Relaxed structures: PtTeSe4

In PtTeSe4, every Te atom was replaced by Mo or W. Each began in the structure of PtTeSe4, and the atoms and the lattice relaxed within its symmetry.

PtTeSe4 (C2/m), relaxed in rVV10:
{"group": "C2/m", "cell": {"a": 11.914, "b": 3.886, "c": 6.796, "beta": 101.59}, "sites": [["Pt", "2a", 0, 0, 0], ["Se", "4i", 0.1243, 0.5, 0.9086], ["Se", "4i", 0.1363, 0, 0.347], ["Te", "2d", 0, 0.5, 0.5]]}

PtTeSe4 (C2/m), relaxed in r2SCAN+rVV10:
{"group": "C2/m", "cell": {"a": 12.075, "b": 3.796, "c": 6.589, "beta": 101.02}, "sites": [["Pt", "2a", 0, 0, 0], ["Se", "4i", 0.1209, 0.5, 0.9077], ["Se", "4i", 0.1328, 0, 0.3473], ["Te", "2d", 0, 0.5, 0.5]]}

PtMoSe4 (C2/m), unstable to distortion according to a learned potential, relaxed in rVV10:
{"group": "C2/m", "cell": {"a": 12.863, "b": 3.592, "c": 6.639, "beta": 119.72}, "sites": [["Mo", "2d", 0, 0.5, 0.5], ["Pt", "2a", 0, 0, 0], ["Se", "4i", 0.1276, 0.5, 0.2989], ["Se", "4i", 0.1301, 0, 0.7995]]}

PtWSe4 (C2/m), unstable to distortion according to a learned potential, relaxed in rVV10:
{"group": "C2/m", "cell": {"a": 12.101, "b": 3.597, "c": 6.574, "beta": 101.0}, "sites": [["Pt", "2a", 0, 0, 0], ["Se", "4i", 0.1206, 0.5, 0.8661], ["Se", "4i", 0.1239, 0, 0.3685], ["W", "2d", 0, 0.5, 0.5]]}

PtWSe4 (C2/m), unstable to distortion according to a learned potential, relaxed in r2SCAN+rVV10:
{"group": "C2/m", "cell": {"a": 12.096, "b": 3.533, "c": 6.436, "beta": 100.85}, "sites": [["Pt", "2a", 0, 0, 0], ["Se", "4i", 0.1182, 0.5, 0.8673], ["Se", "4i", 0.1218, 0, 0.3668], ["W", "2d", 0, 0.5, 0.5]]}
